Relaxed structures: Mn3Ga

The crystal structure of Mn3Ga at 4 GPa was changed from P63/mmc to Pmm2, Fm-3m or I4/mmm. The composition was held, and the atoms and the lattice relaxed at 4 GPa within each structure's symmetry.

Mn3Ga (P63/mmc), at 4 GPa, spin-polarized, not the ground state, relaxed in r2SCAN (VASP):
{"group": "P6_3/mmc", "cell": {"a": 5.388, "c": 4.371}, "sites": [["Ga", "2d", "1/3", "2/3", 0.75], ["Mn", "6h", 0.1683, 0.3366, 0.25]]}

Mn3Ga (P63/mmc), at 4 GPa, spin-polarized, not the ground state, relaxed in PBEsol (GPAW):
{"group": "P6_3/mmc", "cell": {"a": 5.053, "c": 4.078}, "sites": [["Ga", "2d", "1/3", "2/3", 0.75], ["Mn", "6h", 0.1599, 0.3197, 0.25]]}

Mn3Ga (Pmm2), at 4 GPa, spin-polarized, relaxed in r2SCAN (VASP):
{"group": "Pmm2", "cell": {"a": 2.755, "b": 4.376, "c": 4.666}, "sites": [["Ga", "1d", 0.5, 0.5, 0.8398], ["Mn", "1a", 0, 0, 0.0087], ["Mn", "1b", 0, 0.5, 0.3466], ["Mn", "1c", 0.5, 0, 0.5068]]}

Mn3Ga (Pmm2), at 4 GPa, spin-polarized, relaxed in PBEsol (GPAW) (doubtful):
{"group": "Pmm2", "cell": {"a": 2.605, "b": 4.086, "c": 4.296}, "sites": [["Ga", "1d", 0.5, 0.5, 0.8499], ["Mn", "1a", 0, 0, 0.0066], ["Mn", "1b", 0, 0.5, 0.3442], ["Mn", "1c", 0.5, 0, 0.5013]]}

Mn3Ga (Fm-3m), at 4 GPa, spin-polarized, relaxed in r2SCAN (VASP):
{"group": "Fm-3m", "cell": {"a": 5.877}, "sites": [["Ga", "4b", 0, 0, 0.5], ["Mn", "4a", 0, 0, 0], ["Mn", "8c", 0.25, 0.25, 0.25]]}

Mn3Ga (Fm-3m), at 4 GPa, spin-polarized, relaxed in PBEsol (GPAW):
{"group": "Fm-3m", "cell": {"a": 5.637}, "sites": [["Ga", "4b", 0, 0, 0.5], ["Mn", "4a", 0, 0, 0], ["Mn", "8c", 0.25, 0.25, 0.25]]}

Mn3Ga (I4/mmm), at 4 GPa, spin-polarized, relaxed in r2SCAN (VASP):
{"group": "I4/mmm", "cell": {"a": 3.811, "c": 6.861}, "sites": [["Ga", "2b", 0, 0, 0.5], ["Mn", "2a", 0, 0, 0], ["Mn", "4d", 0, 0.5, 0.25]]}

Mn3Ga (I4/mmm), at 4 GPa, spin-polarized, relaxed in PBEsol (GPAW):
{"group": "I4/mmm", "cell": {"a": 3.691, "c": 6.749}, "sites": [["Ga", "2b", 0, 0, 0.5], ["Mn", "2a", 0, 0, 0], ["Mn", "4d", 0, 0.5, 0.25]]}
